Relaxed structures: Sc3InN

In Sc3InN, every N atom was replaced by B or C. Each began in the structure of Sc3InN, and the atoms and the lattice relaxed within its symmetry.

Sc3InN (Pm-3m), relaxed in revTPSS (VASP):
{"group": "Pm-3m", "cell": {"a": 4.447}, "sites": [["In", "1a", 0, 0, 0], ["N", "1b", 0.5, 0.5, 0.5], ["Sc", "3c", 0, 0.5, 0.5]]}

Sc3InC (Pm-3m), relaxed in revTPSS (VASP):
{"group": "Pm-3m", "cell": {"a": 4.532}, "sites": [["C", "1b", 0.5, 0.5, 0.5], ["In", "1a", 0, 0, 0], ["Sc", "3c", 0, 0.5, 0.5]]}

Sc3InB (Pm-3m), held on the lattice of Sc3InN, relaxed in LDA (Quantum ESPRESSO):
{"group": "Pm-3m", "cell": {"a": 4.369}, "sites": [["B", "1b", 0.5, 0.5, 0.5], ["In", "1a", 0, 0, 0], ["Sc", "3c", 0, 0.5, 0.5]]}
